Relaxed structures: Ca3C3Cl2

The amount of B in Ca3C3Cl2 was varied, by putting it in place of one C atom (4-fold site) in cells of 32 and 16 atoms. In each cell the atoms and the lattice relaxed.

Ca3C3Cl2 (Cmcm), relaxed in r2SCAN:
{"group": "Cmcm", "cell": {"a": 3.835, "b": 13.405, "c": 11.508}, "sites": [["C", "4c", 0, 0.2572, 0.25], ["C", "8f", 0, 0.2671, 0.1353], ["Ca", "4c", 0, 0.1215, 0.75], ["Ca", "8f", 0, 0.3438, 0.5611], ["Cl", "4a", 0, 0, 0], ["Cl", "4c", 0, 0.4709, 0.75]]}

Ca3C3Cl2 (Cmcm), relaxed in PBEsol:
{"group": "Cmcm", "cell": {"a": 3.796, "b": 13.268, "c": 11.435}, "sites": [["C", "4c", 0, 0.2563, 0.25], ["C", "8f", 0, 0.2669, 0.1343], ["Ca", "4c", 0, 0.1218, 0.75], ["Ca", "8f", 0, 0.3442, 0.5608], ["Cl", "4a", 0, 0, 0], ["Cl", "4c", 0, 0.4714, 0.75]]}

Ca3C3Cl2 (Cmcm), relaxed in HSE06:
{"group": "Cmcm", "cell": {"a": 3.845, "b": 13.452, "c": 11.505}, "sites": [["C", "4c", 0, 0.2576, 0.25], ["C", "8f", 0, 0.2669, 0.1356], ["Ca", "4c", 0, 0.1219, 0.75], ["Ca", "8f", 0, 0.3435, 0.561], ["Cl", "4a", 0, 0, 0], ["Cl", "4c", 0, 0.4715, 0.75]]}

B substituting for C (4-fold site) in Ca3C3Cl2 (Cmcm), 8.33% B, spin-polarized, relaxed in r2SCAN:
32
Lattice="-1.9039 6.7509 0 7.6147 -0.0003 0 3.8073 -0.0002 -11.5935" pbc="T T T"
Cl 7.611 0.027 -11.575
Ca 3.828 4.65 -10.908
Ca 7.595 4.654 -10.902
C 5.709 3.158 -10.113
C 9.515 3.129 -10.015
Ca 3.834 1.6 -8.695
Ca 7.596 1.568 -8.695
C 9.513 3.247 -8.695
B 5.717 3.378 -8.695
Cl 3.783 6.314 -8.695
Cl 7.642 6.344 -8.695
C 1.9 3.13 -7.376
C 5.709 3.158 -7.277
Ca 3.828 4.65 -6.482
Ca 7.595 4.654 -6.488
Cl 7.611 0.027 -5.815
Cl 1.907 6.735 -5.777
Ca 1.903 2.109 -5.092
Ca 5.711 2.115 -5.033
C 3.788 3.613 -4.217
C 7.634 3.612 -4.219
Cl 1.903 0.389 -2.92
Cl 5.71 0.388 -2.877
C 0 3.478 -2.9
C 3.807 3.477 -2.897
Ca 1.903 5.107 -2.934
Ca 5.711 5.107 -2.863
C -0.019 3.613 -1.58
C 3.826 3.612 -1.578
Ca 1.903 2.115 -0.764
Ca 5.71 2.109 -0.705
Cl 5.715 6.735 -0.02

B substituting for C (4-fold site) in Ca3C3Cl2 (Cmcm), 8.33% B, spin-polarized, relaxed in PBEsol (doubtful):
32
Lattice="-1.8757 6.6969 0 7.5001 -0.0008 0 3.75 -0.0004 -11.5391" pbc="T T T"
Ca 3.78 4.607 -10.839
Ca 7.47 4.612 -10.825
C 5.625 3.118 -10.074
C 9.374 3.1 -9.976
Ca 3.797 1.614 -8.654
Ca 7.452 1.591 -8.654
C 9.371 3.229 -8.654
B 5.629 3.374 -8.654
Cl 3.725 6.266 -8.654
Cl 7.52 6.316 -8.654
C 1.874 3.1 -7.333
C 5.625 3.118 -7.235
Ca 3.78 4.607 -6.47
Ca 7.47 4.612 -6.484
Cl 7.498 0 -5.757
Cl 1.877 6.661 -5.726
Ca 1.875 2.069 -5.096
Ca 5.625 2.079 -5.055
C 3.726 3.583 -4.202
C 7.525 3.585 -4.211
Cl 1.875 0.408 -2.902
Cl 5.625 0.408 -2.867
C 0 3.448 -2.889
C 3.75 3.448 -2.88
Ca 1.875 5.1 -2.924
Ca 5.625 5.099 -2.846
C -0.024 3.584 -1.567
C 3.775 3.585 -1.559
Ca 1.875 2.08 -0.715
Ca 5.625 2.068 -0.673
Cl 3.748 0.001 -0.013
Cl 5.627 6.66 -0.044

B substituting for C (4-fold site) in Ca3C3Cl2 (Cmcm), 16.7% B, relaxed in r2SCAN:
16
Lattice="3.7608 0 0 1.8804 6.8089 0 0 0 11.7003" pbc="T T T"
Ca 3.761 4.688 0.707
C 1.88 3.161 1.507
Ca 3.761 1.577 2.925
B 1.88 3.378 2.925
Cl 3.761 6.37 2.925
C 1.88 3.161 4.344
Ca 3.761 4.688 5.143
Cl 1.88 6.789 5.884
Ca 1.88 2.115 6.574
C 3.761 3.654 7.457
Cl 1.88 0.423 8.775
C 3.761 3.523 8.775
Ca 1.88 5.192 8.775
C 3.761 3.654 10.094
Ca 1.88 2.115 10.977
Cl 1.88 6.789 11.666

B substituting for C (4-fold site) in Ca3C3Cl2 (Cmcm), 16.7% B, relaxed in PBEsol:
16
Lattice="3.7138 0 0 1.8569 6.7415 0 0 0 11.6315" pbc="T T T"
Ca 3.714 4.643 0.706
C 1.857 3.13 1.488
Ca 3.714 1.575 2.908
B 1.857 3.366 2.908
Cl 3.714 6.311 2.908
C 1.857 3.13 4.328
Ca 3.714 4.643 5.109
Cl 1.857 6.716 5.858
Ca 1.857 2.085 6.526
C 3.714 3.616 7.402
Cl 1.857 0.42 8.724
C 3.714 3.478 8.724
Ca 1.857 5.145 8.724
C 3.714 3.616 10.045
Ca 1.857 2.085 10.921
Cl 1.857 6.716 11.589
